Crystal record: GdLaSiP9 (P21/m)

The starting structure is that of LaP5 (P21/m), with the La on one of its sites replaced by Gd, and the P on one of its sites replaced by Si.

VASP relaxed the atoms and the lattice in PBE+U, with PBE PAW potentials (Si, P, La, Gd), a 520 eV cutoff, Gaussian smearing of 0.1 eV, U = 6 eV on Gd f and 5×3×3 k-points along the computed cell's own vectors. The spins are collinear and spin–orbit coupling is left out, so no moment has an orbital part. An atom's moment is the part within a sphere round it, so the atoms' moments needn't add up to the cell's. In a test, a search of spin orders like the one below ended with antiparallel spins for three in four known antiferromagnets, and with parallel ones for seven in eight ferromagnets.

Computing times, on virtual CPUs of a shared Intel Xeon server
Method | k-points | Work | Runs | Total CPU time
PBE+U (VASP) | 5×3×3 | 1 cell of 24 atoms, relaxed | 10 | 24 h
A total includes any relaxation, mostly from another method's geometry, and further runs for band edges, spin states, other properties or references, whose cells and meshes can differ.

The PBE+U formation energy is against the pure elements, each relaxed by the same method, and has no fitted corrections. In a test on known compounds, such values lay typically 0.05 eV per atom from measured enthalpies, and over 0.18 in one case of ten. It doesn't show whether the crystal is stable against other compounds.

Property | Method and value
Net spin moment of the 24-atom cell | PBE+U gives 14.70 μB
Formation energy | PBE+U gives −0.457 eV/atom
Volume | PBE+U gives 21.31 Å³ per atom

In PBE+U the state given has parallel spins, and no gap or one of under 0.1 eV. Its spins started with sizes of 7 μB on Gd. The crystal was first relaxed from a start with parallel spins, and one other pattern of signs was then tried at that geometry. The first state is the one given. The other had antiparallel spins that cancel, and lay 5 meV per atom of Gd above it. So small a difference leaves the true order open. The relaxation kept the symmetry of the atoms and their starting spins. Any distortions of under 0.02 Å were then averaged out.

The crystal is monoclinic, P21/m (No. 11), with a = 5.519 Å, b = 9.736 Å, c = 9.845 Å, β = 104.8°. These and the sites are of the conventional cell, and the computed one has 24 atoms.

Element | Site | Position | Spin moment in PBE+U (μB)
Si | 2e | 0.0755, 1/4, 0.3697 | 0.03
P | 4f | 0.0393, 0.0894, 0.1952 | 0.00
P | 4f | 0.3933, 0.0386, 0.6429 | −0.01
P | 4f | 0.0342, 0.0919, 0.6887 | −0.01
P | 4f | 0.3963, 0.0393, 0.1496 | 0.01
P | 2e | 0.0766, 1/4, 0.8541 | 0.00
La | 2e | 0.3678, 3/4, 0.0143 | 0.00
Gd | 2e | 0.6358, 1/4, 0.4964 | 6.92